Relaxed structures: TiNi4Cu

One point defect at a time was put into TiNi4Cu: Cu-on-Ni antisite; Cu vacancy. The perfect cell has 24 atoms. Its lattice was held, and the atoms relaxed.

TiNi4Cu (F-43m), relaxed in PBEsol:
{"group": "F-43m", "cell": {"a": 6.508}, "sites": [["Cu", "4d", 0.25, 0.25, 0.75], ["Ni", "16e", 0.1245, 0.1245, 0.3755], ["Ti", "4a", 0, 0, 0]]}

A neutral Cu-on-Ni antisite in TiNi4Cu (F-43m), 24-atom cell, relaxed in r2SCAN:
{"group": "R3m", "cell": {"a": 9.231, "c": 11.305}, "sites": [["Cu", "3a", 0, 0, 0.2493], ["Cu", "3a", 0, 0, 0.6242], ["Cu", "9b", 0.167, 0.3339, 0.5833], ["Ni", "9b", 0.0008, 0.5004, 0.6244], ["Ni", "9b", 0.0838, 0.1676, 0.7925], ["Ni", "9b", 0.1663, 0.0832, 0.4571], ["Ni", "18c", 0.0837, 0.4164, 0.792], ["Ti", "3a", 0, 0, 0.0003], ["Ti", "9b", 0.0043, 0.5022, 0.0007]]}

A neutral Cu-on-Ni antisite in TiNi4Cu (F-43m), 24-atom cell, relaxed in PBEsol:
{"group": "R3m", "cell": {"a": 9.203, "c": 11.271}, "sites": [["Cu", "3a", 0, 0, 0.2493], ["Cu", "3a", 0, 0, 0.6242], ["Cu", "9b", 0.167, 0.334, 0.5833], ["Ni", "9b", 0.001, 0.5005, 0.6245], ["Ni", "9b", 0.0837, 0.1675, 0.7923], ["Ni", "9b", 0.1663, 0.0832, 0.457], ["Ni", "18c", 0.0837, 0.4164, 0.7921], ["Ti", "3a", 0, 0, 0.0003], ["Ti", "9b", 0.0043, 0.5021, 0.0007]]}

A neutral Cu vacancy in TiNi4Cu (F-43m), 24-atom cell, relaxed in r2SCAN:
{"group": "P-43m", "cell": {"a": 6.527}, "sites": [["Cu", "3d", 0, 0, 0.5], ["Ni", "4e", 0.1256, 0.1256, 0.1256], ["Ni", "12i", 0.1243, 0.3739, 0.3739], ["Ti", "4e", 0.2525, 0.2525, 0.7475]]}

A neutral Cu vacancy in TiNi4Cu (F-43m), 24-atom cell, relaxed in PBEsol:
{"group": "P-43m", "cell": {"a": 6.508}, "sites": [["Cu", "3d", 0, 0, 0.5], ["Ni", "4e", 0.1255, 0.1255, 0.1255], ["Ni", "12i", 0.1242, 0.3739, 0.3739], ["Ti", "4e", 0.2524, 0.2524, 0.7476]]}
